Relaxed structures: NiSi2

Biaxial strain was applied to NiSi2 in the (110) plane. Positive strain is tensile. The atoms and the rest of the lattice relaxed, so that the only stress is the imposed one.

NiSi2 (Fm-3m), +1% biaxial strain in the (110) plane, relaxed in PBEsol (VASP):
{"group": "Immm", "cell": {"a": 3.776, "b": 3.849, "c": 5.443}, "sites": [["Ni", "2a", 0, 0, 0], ["Si", "4j", 0, 0.5, 0.2475]]}

NiSi2 (Fm-3m), +2% biaxial strain in the (110) plane, relaxed in PBEsol (VASP):
{"group": "Immm", "cell": {"a": 3.744, "b": 3.887, "c": 5.497}, "sites": [["Ni", "2a", 0, 0, 0], ["Si", "4j", 0, 0.5, 0.245]]}

NiSi2 (Fm-3m), +3% biaxial strain in the (110) plane, relaxed in PBEsol (VASP):
{"group": "Immm", "cell": {"a": 3.716, "b": 3.925, "c": 5.551}, "sites": [["Ni", "2a", 0, 0, 0], ["Si", "4j", 0, 0.5, 0.2429]]}

NiSi2 (Fm-3m), +3% biaxial strain in the (110) plane, other dimensions held, relaxed in PBEsol (VASP):
{"group": "Immm", "cell": {"a": 3.811, "b": 3.925, "c": 5.551}, "sites": [["Ni", "2a", 0, 0, 0], ["Si", "4j", 0, 0.5, 0.2462]]}
